Relaxed structures: V2Mo13

Films of V2Mo13 were cut with (001), (010), (100) or (110) faces. Each has the bulk's composition, and bare surfaces. Indices refer to the conventional cell of the ordered crystal (P-1). On the cubic axes of the simpler crystal in which V and Mo aren't told apart, (001) is of the type {721}, (010) is of the type {211} and (100) is of the type {421}. The in-plane lattice was held at the bulk's, and all atoms relaxed.

V2Mo13 (P-1), relaxed in PBEsol:
{"group": "P-1", "cell": {"a": 5.147, "b": 6.943, "c": 6.953, "alpha": 66.45, "beta": 82.33, "gamma": 82.37}, "sites": [["Mo", "1a", 0, 0, 0], ["Mo", "2i", 0.0652, 0.4014, 0.7309], ["Mo", "2i", 0.199, 0.1977, 0.2028], ["Mo", "2i", 0.2656, 0.6003, 0.9314], ["Mo", "2i", 0.3314, 0.001, 0.6644], ["Mo", "2i", 0.3995, 0.3997, 0.4012], ["Mo", "2i", 0.4658, 0.8002, 0.1349], ["V", "2i", 0.132, 0.8018, 0.4666]]}

The (001) surface of V2Mo13 (P-1), 12.7 Å film, relaxed in r2SCAN:
30
Lattice="6.987 0.001 0 -0.6867 5.1381 0 0 0 25.2752" pbc="T T F"
V 2.79 0.345 6.699
Mo 5.629 1.62 7.032
Mo 1.447 3.179 7.418
Mo 4.187 4.476 7.731
Mo 0.693 0.595 8.139
Mo 3.483 1.897 8.543
Mo 6.288 3.236 8.97
Mo 2.113 4.56 9.469
Mo 5.593 0.73 9.902
Mo 1.398 2.09 10.319
Mo 4.202 3.426 10.749
Mo 0.011 4.753 11.164
Mo 3.504 0.955 11.587
Mo 6.305 2.296 12
V 2.125 3.635 12.428
V 4.888 4.937 12.847
Mo 1.394 1.138 13.275
Mo 4.196 2.479 13.688
Mo 0.015 3.818 14.111
Mo 3.498 0.008 14.526
Mo 6.302 1.344 14.956
Mo 2.107 2.704 15.374
Mo 4.9 4.012 15.807
Mo 1.412 0.198 16.306
Mo 4.217 1.537 16.732
Mo 0.02 2.838 17.136
Mo 2.826 4.096 17.544
Mo 6.253 0.256 17.857
Mo 2.071 1.814 18.243
V 4.91 3.089 18.576

The (001) surface of V2Mo13 (P-1), 12.7 Å film, relaxed in PBEsol:
30
Lattice="6.9425 0 0 -0.6831 5.1019 0 0 0 25.2752" pbc="T T F"
V 2.779 0.326 6.74
Mo 5.587 1.634 7.076
Mo 1.433 3.137 7.444
Mo 4.156 4.433 7.759
Mo 0.693 0.588 8.168
Mo 3.464 1.887 8.575
Mo 6.248 3.217 9
Mo 2.099 4.531 9.492
Mo 5.558 0.727 9.917
Mo 1.389 2.075 10.332
Mo 4.173 3.398 10.761
Mo 0.009 4.717 11.176
Mo 3.482 0.943 11.597
Mo 6.263 2.276 12.008
V 2.11 3.607 12.431
V 4.857 4.904 12.844
Mo 1.387 1.133 13.267
Mo 4.168 2.466 13.678
Mo 0.015 3.794 14.099
Mo 3.477 0.011 14.514
Mo 6.262 1.334 14.943
Mo 2.092 2.682 15.358
Mo 4.868 3.98 15.783
Mo 1.402 0.191 16.276
Mo 4.187 1.522 16.7
Mo 0.015 2.82 17.107
Mo 2.812 4.077 17.516
Mo 6.218 0.272 17.832
Mo 2.064 1.775 18.199
V 4.872 3.083 18.535

The (010) surface of V2Mo13 (P-1), 12.7 Å film, relaxed in r2SCAN:
30
Lattice="5.1838 0.0016 0 -0.9324 6.9386 0 0 0 24.4301" pbc="T T F"
Mo 3.318 1.069 6.646
Mo 4.699 3.448 6.65
Mo 0.929 5.728 6.654
Mo 0.479 0.726 7.738
Mo 1.892 3.06 7.714
V 3.316 5.357 7.774
Mo 2.884 0.39 9.018
Mo 4.283 2.719 9.017
Mo 0.502 5.045 9.019
Mo 1.434 2.298 10.28
Mo 2.856 4.63 10.282
V -0.909 6.928 10.284
Mo 3.806 1.914 11.6
Mo 0.023 4.252 11.599
Mo 1.447 6.566 11.591
Mo 0.956 1.513 12.839
Mo 2.38 3.827 12.831
Mo 3.781 6.167 12.83
V 3.312 1.151 14.146
Mo -0.453 3.45 14.148
Mo 0.969 5.781 14.15
Mo 0.451 0.751 15.412
Mo 1.901 3.034 15.411
Mo 3.304 5.362 15.413
Mo 2.857 0.415 16.692
V 4.271 2.724 16.656
Mo 0.511 5.02 16.716
Mo 0.018 0.072 17.784
Mo 1.474 2.352 17.776
Mo 2.887 4.633 17.78

The (010) surface of V2Mo13 (P-1), 12.7 Å film, relaxed in PBEsol:
30
Lattice="5.1475 0 0 -0.928 6.8912 0 0 0 24.4301" pbc="T T F"
Mo 3.293 1.06 6.682
Mo 4.664 3.42 6.686
Mo 0.924 5.687 6.69
Mo 1.879 3.04 7.741
Mo 0.478 0.721 7.765
V 3.289 5.318 7.797
Mo 2.863 0.381 9.042
Mo 4.25 2.694 9.041
Mo 0.492 5.007 9.044
Mo 1.425 2.28 10.295
Mo 2.834 4.598 10.294
V -0.905 6.881 10.299
Mo 3.781 1.899 11.603
Mo 0.021 4.223 11.602
Mo 1.433 6.52 11.593
Mo 0.951 1.503 12.837
Mo 2.362 3.8 12.828
Mo 3.751 6.125 12.827
V 3.288 1.142 14.131
Mo -0.45 3.425 14.136
Mo 0.959 5.743 14.135
Mo 0.448 0.751 15.388
Mo 1.891 3.016 15.386
Mo 3.281 5.329 15.389
V 4.242 2.705 16.633
Mo 2.834 0.411 16.665
Mo 0.504 4.983 16.689
Mo 0.018 0.072 17.748
Mo 1.46 2.337 17.74
Mo 2.867 4.603 17.744

The (100) surface of V2Mo13 (P-1), 10.2 Å film, relaxed in r2SCAN:
30
Lattice="7.001 0.0007 0 -2.7918 6.405 0 0 0 22.8158" pbc="T T F"
Mo 4.171 4.91 6.706
Mo 3.503 2.357 6.994
Mo 0.079 6.115 7.294
Mo -0.683 3.588 7.549
Mo 5.562 0.978 7.839
V 2.115 4.789 8.199
Mo 1.417 2.155 8.482
Mo -2.111 5.956 8.825
Mo 4.179 3.331 9.197
V 3.467 0.732 9.502
Mo -0.013 4.57 9.855
Mo -0.727 1.967 10.192
Mo 2.774 5.786 10.542
Mo 2.085 3.199 10.887
Mo 1.399 0.616 11.234
Mo 4.885 4.444 11.582
Mo 4.199 1.861 11.929
Mo 0.718 5.679 12.274
Mo 0.011 3.092 12.624
Mo 6.297 0.49 12.96
V 2.817 4.328 13.314
Mo 2.105 1.729 13.619
Mo -1.398 5.508 13.991
Mo 4.867 2.906 14.334
V 4.169 0.271 14.617
Mo 0.722 4.082 14.976
Mo -0.034 1.472 15.267
Mo 3.413 5.351 15.522
Mo 2.781 2.703 15.822
Mo 2.113 0.15 16.11

The (100) surface of V2Mo13 (P-1), 10.2 Å film, relaxed in PBEsol:
30
Lattice="6.9534 0 0 -2.7735 6.3645 0 0 0 22.8158" pbc="T T F"
Mo 4.142 4.865 6.74
Mo 3.475 2.338 7.019
Mo 0.072 6.084 7.324
Mo -0.683 3.563 7.572
Mo 5.52 0.968 7.862
V 2.096 4.755 8.214
Mo 1.402 2.141 8.5
Mo -2.098 5.919 8.849
Mo 4.149 3.311 9.216
V 3.447 0.731 9.517
Mo -0.01 4.545 9.868
Mo -0.72 1.957 10.201
Mo 2.754 5.749 10.547
Mo 2.071 3.18 10.892
Mo 1.39 0.613 11.234
Mo 4.851 4.414 11.582
Mo 4.17 1.847 11.924
Mo 0.713 5.643 12.269
Mo 0.007 3.07 12.615
Mo 6.251 0.483 12.947
V 2.794 4.296 13.299
Mo 2.092 1.716 13.6
Mo -1.388 5.472 13.967
Mo 4.839 2.886 14.316
V 4.145 0.273 14.602
Mo 0.721 4.059 14.954
Mo -0.029 1.464 15.244
Mo 3.395 5.308 15.492
Mo 2.766 2.69 15.797
Mo 2.099 0.162 16.076

The (110) surface of V2Mo13 (P-1), 8.3 Å film, relaxed in r2SCAN:
30
Lattice="7.001 -0.0008 0 -2.1016 7.8541 0 0 0 21.0152" pbc="T T F"
Mo 3.543 3.108 6.675
Mo -0.528 4.393 6.96
Mo 1.881 5.802 7.209
Mo 5.019 7.162 7.467
Mo 2.865 0.84 7.651
Mo 5.629 2.211 7.811
V 1.416 3.529 8.15
Mo 4.205 4.869 8.374
V 0.003 6.212 8.728
Mo 2.802 7.6 8.912
Mo 0.722 1.081 9.211
Mo 3.503 2.485 9.551
Mo -0.676 3.864 9.844
Mo 2.109 5.261 10.131
Mo 4.923 6.601 10.396
Mo 2.802 0.128 10.619
Mo 5.616 1.468 10.884
Mo 1.399 2.866 11.172
Mo 4.221 4.244 11.464
Mo 0.002 5.649 11.805
Mo 2.821 6.984 12.103
V 0.721 0.518 12.287
Mo 3.52 1.861 12.641
V -0.692 3.201 12.866
Mo 2.096 4.519 13.204
Mo 4.859 5.89 13.365
Mo 0.604 7.421 13.548
Mo 5.843 0.928 13.806
Mo 1.252 2.338 14.055
Mo 4.181 3.622 14.34

The (110) surface of V2Mo13 (P-1), 8.3 Å film, relaxed in PBEsol:
30
Lattice="6.9534 0 0 -2.0864 7.8011 0 0 0 21.0152" pbc="T T F"
Mo 3.495 3.069 6.716
Mo -0.566 4.477 7.014
Mo 1.904 5.703 7.228
Mo 4.961 7.103 7.478
Mo 2.817 0.802 7.658
Mo 5.582 2.188 7.835
V 1.416 3.475 8.171
Mo 4.163 4.833 8.403
V 0.008 6.181 8.746
Mo 2.788 7.55 8.917
Mo 0.713 1.088 9.216
Mo 3.48 2.466 9.558
Mo -0.674 3.85 9.849
Mo 2.093 5.224 10.134
Mo 4.89 6.568 10.395
Mo 2.783 0.118 10.621
Mo 5.58 1.461 10.881
Mo 1.393 2.836 11.166
Mo 4.193 4.219 11.457
Mo 0.006 5.598 11.799
Mo 2.799 6.936 12.098
V 0.712 0.504 12.269
Mo 3.51 1.852 12.612
V -0.697 3.21 12.844
Mo 2.091 4.497 13.18
Mo 4.856 5.884 13.357
Mo 0.625 7.383 13.538
Mo 5.769 0.983 13.788
Mo 1.286 2.208 14.002
Mo 4.178 3.616 14.3
